Relaxed structures: MoB

A uniaxial stress strained MoB along [001]. Positive strain is tensile. The atoms and the rest of the lattice relaxed, so that the only stress is the imposed one.

MoB (I41/amd), relaxed in vdW-DF2 (VASP):
{"group": "I4_1/amd", "origin": 2, "cell": {"a": 3.171, "c": 17.344}, "sites": [["B", "8e", 0, 0.25, 0.221], ["Mo", "8e", 0, 0.25, 0.0719]]}

MoB (I41/amd), relaxed in HSEsol (our DFT code):
{"group": "I4_1/amd", "origin": 2, "cell": {"a": 3.087, "c": 16.795}, "sites": [["B", "8e", 0, 0.25, 0.2193], ["Mo", "8e", 0, 0.25, 0.0719]]}

MoB (I41/amd), +1% uniaxial strain along [001], relaxed in r2SCAN (our DFT code):
{"group": "I4_1/amd", "origin": 2, "cell": {"a": 3.108, "c": 17.138}, "sites": [["B", "8e", 0, 0.25, 0.22], ["Mo", "8e", 0, 0.25, 0.0718]]}

MoB (I41/amd), +1% uniaxial strain along [001], relaxed in PBEsol (our DFT code):
{"group": "I4_1/amd", "origin": 2, "cell": {"a": 3.095, "c": 17.058}, "sites": [["B", "8e", 0, 0.25, 0.2198], ["Mo", "8e", 0, 0.25, 0.0719]]}

MoB (I41/amd), +1% uniaxial strain along [001], relaxed in vdW-DF2 (VASP):
{"group": "I4_1/amd", "origin": 2, "cell": {"a": 3.163, "c": 17.518}, "sites": [["B", "8e", 0, 0.25, 0.2213], ["Mo", "8e", 0, 0.25, 0.0718]]}

MoB (I41/amd), +1% uniaxial strain along [001], relaxed in HSE06 (our DFT code):
{"group": "I4_1/amd", "origin": 2, "cell": {"a": 3.093, "c": 17.04}, "sites": [["B", "8e", 0, 0.25, 0.2195], ["Mo", "8e", 0, 0.25, 0.0717]]}

MoB (I41/amd), +1% uniaxial strain along [001], relaxed in HSEsol (our DFT code):
{"group": "I4_1/amd", "origin": 2, "cell": {"a": 3.08, "c": 16.961}, "sites": [["B", "8e", 0, 0.25, 0.2194], ["Mo", "8e", 0, 0.25, 0.0718]]}

MoB (I41/amd), +2% uniaxial strain along [001], relaxed in r2SCAN (our DFT code):
{"group": "I4_1/amd", "origin": 2, "cell": {"a": 3.101, "c": 17.307}, "sites": [["B", "8e", 0, 0.25, 0.2201], ["Mo", "8e", 0, 0.25, 0.0717]]}

MoB (I41/amd), +2% uniaxial strain along [001], relaxed in PBEsol (our DFT code):
{"group": "I4_1/amd", "origin": 2, "cell": {"a": 3.087, "c": 17.227}, "sites": [["B", "8e", 0, 0.25, 0.22], ["Mo", "8e", 0, 0.25, 0.0718]]}

MoB (I41/amd), +2% uniaxial strain along [001], relaxed in vdW-DF2 (VASP):
{"group": "I4_1/amd", "origin": 2, "cell": {"a": 3.155, "c": 17.691}, "sites": [["B", "8e", 0, 0.25, 0.2215], ["Mo", "8e", 0, 0.25, 0.0717]]}

MoB (I41/amd), +2% uniaxial strain along [001], relaxed in HSE06 (our DFT code):
{"group": "I4_1/amd", "origin": 2, "cell": {"a": 3.086, "c": 17.209}, "sites": [["B", "8e", 0, 0.25, 0.2197], ["Mo", "8e", 0, 0.25, 0.0717]]}

MoB (I41/amd), +2% uniaxial strain along [001], relaxed in HSEsol (our DFT code):
{"group": "I4_1/amd", "origin": 2, "cell": {"a": 3.073, "c": 17.129}, "sites": [["B", "8e", 0, 0.25, 0.2196], ["Mo", "8e", 0, 0.25, 0.0718]]}

MoB (I41/amd), +3% uniaxial strain along [001], relaxed in r2SCAN (our DFT code):
{"group": "I4_1/amd", "origin": 2, "cell": {"a": 3.093, "c": 17.477}, "sites": [["B", "8e", 0, 0.25, 0.2204], ["Mo", "8e", 0, 0.25, 0.0716]]}

MoB (I41/amd), +3% uniaxial strain along [001], relaxed in PBEsol (our DFT code):
{"group": "I4_1/amd", "origin": 2, "cell": {"a": 3.08, "c": 17.396}, "sites": [["B", "8e", 0, 0.25, 0.2202], ["Mo", "8e", 0, 0.25, 0.0717]]}

MoB (I41/amd), +3% uniaxial strain along [001], relaxed in vdW-DF2 (VASP):
{"group": "I4_1/amd", "origin": 2, "cell": {"a": 3.147, "c": 17.865}, "sites": [["B", "8e", 0, 0.25, 0.2218], ["Mo", "8e", 0, 0.25, 0.0715]]}

MoB (I41/amd), +3% uniaxial strain along [001], relaxed in HSE06 (our DFT code):
{"group": "I4_1/amd", "origin": 2, "cell": {"a": 3.079, "c": 17.378}, "sites": [["B", "8e", 0, 0.25, 0.2199], ["Mo", "8e", 0, 0.25, 0.0716]]}

MoB (I41/amd), +3% uniaxial strain along [001], relaxed in HSEsol (our DFT code):
{"group": "I4_1/amd", "origin": 2, "cell": {"a": 3.066, "c": 17.297}, "sites": [["B", "8e", 0, 0.25, 0.2198], ["Mo", "8e", 0, 0.25, 0.0717]]}

MoB (I41/amd), +3% uniaxial strain along [001], other dimensions held, relaxed in r2SCAN (our DFT code):
{"group": "I4_1/amd", "origin": 2, "cell": {"a": 3.115, "c": 17.477}, "sites": [["B", "8e", 0, 0.25, 0.2203], ["Mo", "8e", 0, 0.25, 0.0715]]}

MoB (I41/amd), +3% uniaxial strain along [001], other dimensions held, relaxed in PBEsol (our DFT code):
{"group": "I4_1/amd", "origin": 2, "cell": {"a": 3.102, "c": 17.396}, "sites": [["B", "8e", 0, 0.25, 0.2201], ["Mo", "8e", 0, 0.25, 0.0716]]}

MoB (I41/amd), +3% uniaxial strain along [001], other dimensions held, relaxed in vdW-DF2 (VASP):
{"group": "I4_1/amd", "origin": 2, "cell": {"a": 3.171, "c": 17.865}, "sites": [["B", "8e", 0, 0.25, 0.2218], ["Mo", "8e", 0, 0.25, 0.0714]]}

MoB (I41/amd), +3% uniaxial strain along [001], other dimensions held, relaxed in HSE06 (our DFT code):
{"group": "I4_1/amd", "origin": 2, "cell": {"a": 3.101, "c": 17.378}, "sites": [["B", "8e", 0, 0.25, 0.2199], ["Mo", "8e", 0, 0.25, 0.0715]]}

MoB (I41/amd), +3% uniaxial strain along [001], other dimensions held, relaxed in HSEsol (our DFT code):
{"group": "I4_1/amd", "origin": 2, "cell": {"a": 3.087, "c": 17.297}, "sites": [["B", "8e", 0, 0.25, 0.2197], ["Mo", "8e", 0, 0.25, 0.0716]]}
